Relaxed structures: CoBC

In CoBC, every Co atom was replaced by Mn or Ru. Each began in the structure of CoBC, and the atoms and the lattice relaxed within its symmetry.

RuBC (P-6m2), held on the lattice of CoBC, relaxed in PBE (VASP):
{"group": "P-6m2", "cell": {"a": 2.736, "c": 3.587}, "sites": [["B", "1f", "2/3", "1/3", 0.5], ["C", "1d", "1/3", "2/3", 0.5], ["Ru", "1a", 0, 0, 0]]}
